Relaxed structures: FePb2C6N6

In FePb2C6N6, every N atom was replaced by P or As. Each began in the structure of FePb2C6N6, and the atoms and the lattice relaxed within its symmetry.

FePb2C6N6 (P-3), relaxed in r2SCAN+rVV10 (our DFT code):
{"group": "P-3", "cell": {"a": 7.121, "c": 5.27}, "sites": [["C", "6g", 0.06, 0.2423, 0.8037], ["Fe", "1a", 0, 0, 0], ["N", "6g", 0.0912, 0.3983, 0.6937], ["Pb", "2d", "1/3", "2/3", 0.3899]]}

FePb2C6N6 (P-3), relaxed in rVV10 (VASP):
{"group": "P-3", "cell": {"a": 7.171, "c": 5.468}, "sites": [["C", "6g", 0.0546, 0.2413, 0.8072], ["Fe", "1a", 0, 0, 0], ["N", "6g", 0.0817, 0.3952, 0.6977], ["Pb", "2d", "1/3", "2/3", 0.4003]]}

FePb2C6N6 (P-3), relaxed in LDA (CP2K):
{"group": "P-3", "cell": {"a": 6.95, "c": 5.466}, "sites": [["C", "6g", 0.0567, 0.2395, 0.8101], ["Fe", "1a", 0, 0, 0], ["N", "6g", 0.0848, 0.394, 0.6935], ["Pb", "2d", "1/3", "2/3", 0.4192]]}

FePb2C6P6 (P-3), relaxed in LDA (CP2K):
{"group": "P-3", "cell": {"a": 7.498, "c": 6.263}, "sites": [["C", "6g", 0.0003, 0.2086, 0.849], ["Fe", "1a", 0, 0, 0], ["P", "6g", 0.001, 0.4165, 0.7859], ["Pb", "2d", "1/3", "2/3", 0.4982]]}

FePb2C6As6 (P-31m), unstable to distortion according to a learned potential, relaxed in rVV10 (VASP):
{"group": "P-31m", "cell": {"a": 8.701, "c": 5.022}, "sites": [["As", "6k", 0, 0.3977, 0.8044], ["C", "6k", 0, 0.2062, 0.9706], ["Fe", "1a", 0, 0, 0], ["Pb", "2d", "1/3", "2/3", 0.5]]}

FePb2C6As6 (P-31m), unstable to distortion according to a learned potential, relaxed in LDA (CP2K):
{"group": "P-31m", "cell": {"a": 8.429, "c": 4.791}, "sites": [["As", "6k", 0, 0.4018, 0.8023], ["C", "6k", 0, 0.208, 0.9754], ["Fe", "1a", 0, 0, 0], ["Pb", "2d", "1/3", "2/3", 0.5]]}
